Relaxed structures: CoPtNi

In CoPtNi, every Ni atom was replaced by Mn, Fe or Cu. Each began in the structure of CoPtNi, and the atoms and the lattice relaxed within its symmetry.

CoPtNi (Imm2), spin-polarized, relaxed in OFR2 (VASP):
{"group": "Imm2", "cell": {"a": 2.616, "b": 3.587, "c": 7.773}, "sites": [["Co", "2a", 0, 0, 0.0003], ["Ni", "2a", 0, 0, 0.6566], ["Pt", "2a", 0, 0, 0.3291]]}

CoPtNi (Imm2), spin-polarized, relaxed in r2SCAN (our DFT code):
{"group": "Imm2", "cell": {"a": 2.634, "b": 3.609, "c": 7.826}, "sites": [["Co", "2a", 0, 0, 0.0006], ["Ni", "2a", 0, 0, 0.6565], ["Pt", "2a", 0, 0, 0.3288]]}

CoPtNi (Imm2), spin-polarized, relaxed in HSE06 (our DFT code):
{"group": "Imm2", "cell": {"a": 2.704, "b": 3.665, "c": 8.016}, "sites": [["Co", "2a", 0, 0, 0.998], ["Ni", "2a", 0, 0, 0.6599], ["Pt", "2a", 0, 0, 0.328]]}

CoPtCu (Imm2), spin-polarized, relaxed in OFR2 (VASP):
{"group": "Imm2", "cell": {"a": 2.67, "b": 3.608, "c": 7.781}, "sites": [["Co", "2a", 0, 0, 0.9967], ["Cu", "2a", 0, 0, 0.659], ["Pt", "2a", 0, 0, 0.3302]]}

CoPtCu (Imm2), spin-polarized, relaxed in r2SCAN (our DFT code):
{"group": "Imm2", "cell": {"a": 2.686, "b": 3.679, "c": 7.797}, "sites": [["Co", "2a", 0, 0, 0.9966], ["Cu", "2a", 0, 0, 0.6598], ["Pt", "2a", 0, 0, 0.3295]]}

CoPtCu (Imm2), spin-polarized, relaxed in HSE06 (our DFT code):
{"group": "Imm2", "cell": {"a": 2.75, "b": 3.727, "c": 7.901}, "sites": [["Co", "2a", 0, 0, 0.9946], ["Cu", "2a", 0, 0, 0.6629], ["Pt", "2a", 0, 0, 0.3283]]}
